Tetragonal La2Li3AlGa4 from first principles

This crystal was built from La2Ag3AlSn4 (P-4m2) by replacing Ag by Li, then replacing Sn by Ga.

VASP relaxed the cell in r2SCAN, with PBE PAW potentials (Li_sv, Al, Ga_d, La), a 520 eV cutoff, Gaussian smearing of 0.1 eV. That geometry also served for the hybrid HSE06 (VASP). A copy was also relaxed with PBEsol (VASP) and the machine-learned potential PET-OMat-S.

Computing times, on virtual CPUs of a shared Intel Xeon server
Method | k-points | One run
r2SCAN (VASP) | 7×7×3 | not given
r2SCAN (GPAW) | 7×7×3 | 35 min on 2 CPUs
PBEsol (VASP) | 7×7×3 | not given
SCAN+rVV10 (VASP) | 7×7×3 | not given
SCAN (VASP) | 7×7×3 | not given
HSE06 (VASP) | 8×8×4 | not given
PET-OMat-S | n/a | under 1 s on 1 CPU
One run is the wall time to compute the 10-atom cell from scratch, at fixed geometry with those k-points, plus any analysis of its bands, orbitals and charges, which differs between methods. HSE06 (VASP) takes its exact exchange from every second k-point along each axis.

HSE06 tends to make a metal's bands too wide and its moments too large, so a GGA is often nearer to measurement. The density of states is a broadened average over interpolated bands, and can be 20% or more from the value at the Fermi level itself.

data_La2Li3AlGa4
_symmetry_space_group_name_H-M 'P-4m2'
_symmetry_Int_Tables_number 115
_cell_length_a 4.354
_cell_length_b 4.354
_cell_length_c 10.67
_cell_angle_alpha 90
_cell_angle_beta 90
_cell_angle_gamma 90
loop_
_atom_site_label
_atom_site_fract_x
_atom_site_fract_y
_atom_site_fract_z
Al1 0.5 0.5 0
Li1 0 0 0
Li2 0.5 0 0.3719
Ga1 0.5 0.5 0.5
Ga2 0 0 0.5
Ga3 0.5 0 0.1345
La1 0 0.5 0.2502

Formation energy (eV/atom): r2SCAN gives −0.488, PBEsol gives −0.428, PET-OMat-S gives −0.437
Volume per atom (Å³): r2SCAN gives 20.23, PBEsol gives 19.63, PET-OMat-S gives 20.43
Bulk modulus (GPa): PET-OMat-S gives 50
Density of states at E_F (states/eV per atom): r2SCAN gives 0.55, HSE06 gives 0.41, PBEsol gives 0.62

It has no band gap in r2SCAN, and the states at the Fermi level are mainly Ga p and La d. It has none in HSE06 either.

At 0 K, PET-OMat-S finds it unstable, with imaginary vibration in a supercell of 40 atoms (down to 30i cm⁻¹).